Relaxed structures: Mg2AgAu3Zn10

In Mg2AgAu3Zn10, every Zn atom was replaced by Cu, Cd or Hg. Each began in the structure of Mg2AgAu3Zn10, and the atoms and the lattice relaxed within its symmetry.

Mg2AgAu3Zn10 (Cm), relaxed in HSE06:
{"group": "Cm", "cell": {"a": 10.494, "b": 8.737, "c": 5.982, "beta": 106.17}, "sites": [["Ag", "2a", 0.2344, 0, 0.8663], ["Au", "2a", 0.2324, 0, 0.3654], ["Au", "2a", 0.266, 0.5, 0.633], ["Au", "2a", 0.2666, 0.5, 0.1345], ["Mg", "2a", 0.4982, 0.5, 0.0001], ["Mg", "2a", 0.4982, 0.5, 0.4977], ["Zn", "2a", 0.0004, 0.5, 0.0011], ["Zn", "2a", 0.4985, 0, 0.499], ["Zn", "4b", 0.1332, 0.2819, 0.8165], ["Zn", "4b", 0.1334, 0.2794, 0.3174], ["Zn", "4b", 0.3676, 0.22, 0.1835], ["Zn", "4b", 0.3684, 0.2206, 0.6841]]}

Mg2AgAu3Cu10 (Cm), relaxed in PBEsol:
{"group": "Cm", "cell": {"a": 10.467, "b": 8.132, "c": 5.433, "beta": 105.52}, "sites": [["Ag", "2a", 0.2589, 0.5, 0.1297], ["Au", "2a", 0.2391, 0, 0.8695], ["Au", "2a", 0.2401, 0, 0.3702], ["Au", "2a", 0.2608, 0.5, 0.6303], ["Cu", "2a", 0.0009, 0.5, 0.5012], ["Cu", "2a", 0.4999, 0, 0.9991], ["Cu", "4b", 0.1206, 0.2787, 0.3105], ["Cu", "4b", 0.1214, 0.2792, 0.8098], ["Cu", "4b", 0.3787, 0.2214, 0.1894], ["Cu", "4b", 0.3789, 0.2222, 0.6901], ["Mg", "2a", 0.0003, 0, 0.5005], ["Mg", "2a", 0.0008, 0, 0.9999]]}

Mg2AgAu3Cu10 (Cm), relaxed in HSE06 (doubtful: this method may have relaxed the cell to another structure than the given one):
{"group": "Cm", "cell": {"a": 10.57, "b": 8.291, "c": 5.51, "beta": 106.43}, "sites": [["Ag", "2a", 0.2549, 0.5, 0.062], ["Au", "2a", 0.2423, 0, 0.9311], ["Au", "2a", 0.2443, 0, 0.4326], ["Au", "2a", 0.2581, 0.5, 0.5635], ["Cu", "2a", 0.0019, 0.5, 0.5025], ["Cu", "2a", 0.4992, 0, 0.0014], ["Cu", "4b", 0.1199, 0.2697, 0.2607], ["Cu", "4b", 0.121, 0.2698, 0.758], ["Cu", "4b", 0.3784, 0.2297, 0.2413], ["Cu", "4b", 0.3791, 0.2311, 0.7426], ["Mg", "2a", 0.0011, 0, 0.0003], ["Mg", "2a", 0.0014, 0, 0.5016]]}

Mg2AgAu3Cd10 (Cm), relaxed in PBEsol:
{"group": "Cm", "cell": {"a": 11.078, "b": 9.359, "c": 6.313, "beta": 106.12}, "sites": [["Ag", "2a", 0.2268, 0, 0.8624], ["Au", "2a", 0.2196, 0, 0.3594], ["Au", "2a", 0.2776, 0.5, 0.6399], ["Au", "2a", 0.2781, 0.5, 0.1396], ["Cd", "2a", 0.0017, 0.5, 0.0001], ["Cd", "2a", 0.4991, 0, 0.5005], ["Cd", "4b", 0.136, 0.2788, 0.818], ["Cd", "4b", 0.1361, 0.2806, 0.319], ["Cd", "4b", 0.3643, 0.2191, 0.1813], ["Cd", "4b", 0.3648, 0.2201, 0.6823], ["Mg", "2a", 0.4971, 0.5, 0.4968], ["Mg", "2a", 0.4977, 0.5, 0.0001]]}

Mg2AgAu3Cd10 (Cm), relaxed in HSE06:
{"group": "Cm", "cell": {"a": 11.233, "b": 9.503, "c": 6.432, "beta": 106.19}, "sites": [["Ag", "2a", 0.2248, 0, 0.8612], ["Au", "2a", 0.2173, 0, 0.3577], ["Au", "2a", 0.2795, 0.5, 0.6396], ["Au", "2a", 0.2795, 0.5, 0.1415], ["Cd", "2a", 0.0018, 0.5, 0.0008], ["Cd", "2a", 0.4985, 0, 0.4998], ["Cd", "4b", 0.1368, 0.2805, 0.3196], ["Cd", "4b", 0.1374, 0.2809, 0.8185], ["Cd", "4b", 0.3638, 0.2192, 0.1815], ["Cd", "4b", 0.365, 0.2204, 0.6823], ["Mg", "2a", 0.4962, 0.5, 0.4952], ["Mg", "2a", 0.4963, 0.5, 0.0002]]}

Mg2AgAu3Hg10 (Cm), unstable to distortion according to a learned potential, relaxed in PBEsol:
{"group": "Cm", "cell": {"a": 10.125, "b": 9.242, "c": 7.431, "beta": 98.14}, "sites": [["Ag", "2a", 0.263, 0, 0.8409], ["Au", "2a", 0.1479, 0, 0.4621], ["Au", "2a", 0.2984, 0.5, 0.9974], ["Au", "2a", 0.4622, 0.5, 0.7223], ["Hg", "2a", 0.0234, 0.5, 0.0586], ["Hg", "2a", 0.1707, 0.5, 0.616], ["Hg", "4b", 0.0793, 0.2808, 0.3492], ["Hg", "4b", 0.1019, 0.2589, 0.8369], ["Hg", "4b", 0.3133, 0.2081, 0.1462], ["Hg", "4b", 0.3539, 0.2028, 0.5927], ["Mg", "2a", 0.0712, 0, 0.0933], ["Mg", "2a", 0.3663, 0.5, 0.3595]]}

Mg2AgAu3Hg10 (Cm), unstable to distortion according to a learned potential, relaxed in HSE06:
{"group": "Cm", "cell": {"a": 10.266, "b": 9.652, "c": 7.519, "beta": 99.87}, "sites": [["Ag", "2a", 0.2554, 0, 0.8504], ["Au", "2a", 0.1299, 0, 0.4668], ["Au", "2a", 0.2973, 0.5, 0.9988], ["Au", "2a", 0.4601, 0.5, 0.7305], ["Hg", "2a", 0.0259, 0.5, 0.062], ["Hg", "2a", 0.1731, 0.5, 0.6191], ["Hg", "4b", 0.0898, 0.2785, 0.3514], ["Hg", "4b", 0.0972, 0.2578, 0.8343], ["Hg", "4b", 0.3209, 0.2146, 0.1377], ["Hg", "4b", 0.3574, 0.1781, 0.5817], ["Mg", "2a", 0.0688, 0, 0.101], ["Mg", "2a", 0.3589, 0.5, 0.3612]]}

Mg2AgAu3Hg10 (Cm), held on the lattice of Mg2AgAu3Zn10, relaxed in r2SCAN:
{"group": "Cm", "cell": {"a": 10.402, "b": 8.599, "c": 5.949, "beta": 106.24}, "sites": [["Ag", "2a", 0.2324, 0, 0.8692], ["Au", "2a", 0.2191, 0, 0.3596], ["Au", "2a", 0.2768, 0.5, 0.6454], ["Au", "2a", 0.2797, 0.5, 0.1349], ["Hg", "2a", 0.0001, 0.5, 0.503], ["Hg", "2a", 0.0043, 0.5, 0.9975], ["Hg", "4b", 0.1278, 0.2658, 0.8137], ["Hg", "4b", 0.1327, 0.2784, 0.3156], ["Hg", "4b", 0.365, 0.2224, 0.6829], ["Hg", "4b", 0.3688, 0.2229, 0.1831], ["Mg", "2a", 0.0008, 0, 0.9995], ["Mg", "2a", 0.4982, 0.5, 0.5003]]}

Mg2AgAu3Hg10 (Cm), held on the lattice of Mg2AgAu3Zn10, relaxed in PBEsol:
{"group": "Cm", "cell": {"a": 10.372, "b": 8.562, "c": 5.882, "beta": 106.04}, "sites": [["Ag", "2a", 0.2323, 0, 0.8678], ["Au", "2a", 0.2216, 0, 0.3605], ["Au", "2a", 0.2753, 0.5, 0.6434], ["Au", "2a", 0.2775, 0.5, 0.1352], ["Hg", "2a", 0.0002, 0.5, 0.5027], ["Hg", "2a", 0.0033, 0.5, 0.9979], ["Hg", "4b", 0.1285, 0.2664, 0.8146], ["Hg", "4b", 0.1321, 0.2771, 0.316], ["Hg", "4b", 0.3659, 0.2235, 0.683], ["Hg", "4b", 0.3687, 0.2236, 0.1827], ["Mg", "2a", 0.0008, 0, 0.9998], ["Mg", "2a", 0.4987, 0.5, 0.5002]]}

Mg2AgAu3Hg10 (Cm), held on the lattice of Mg2AgAu3Zn10, relaxed in HSE06:
{"group": "Cm", "cell": {"a": 10.493, "b": 8.738, "c": 5.98, "beta": 106.14}, "sites": [["Ag", "2a", 0.2312, 0, 0.8664], ["Au", "2a", 0.2207, 0, 0.3601], ["Au", "2a", 0.2756, 0.5, 0.6435], ["Au", "2a", 0.2784, 0.5, 0.1364], ["Hg", "2a", 0.0034, 0.5, 0.9982], ["Hg", "2a", 0.4996, 0, 0.5021], ["Hg", "4b", 0.1293, 0.2672, 0.815], ["Hg", "4b", 0.1327, 0.2769, 0.3165], ["Hg", "4b", 0.366, 0.224, 0.6831], ["Hg", "4b", 0.3683, 0.2237, 0.1823], ["Mg", "2a", 0.0003, 0, 0], ["Mg", "2a", 0.4982, 0.5, 0.4995]]}
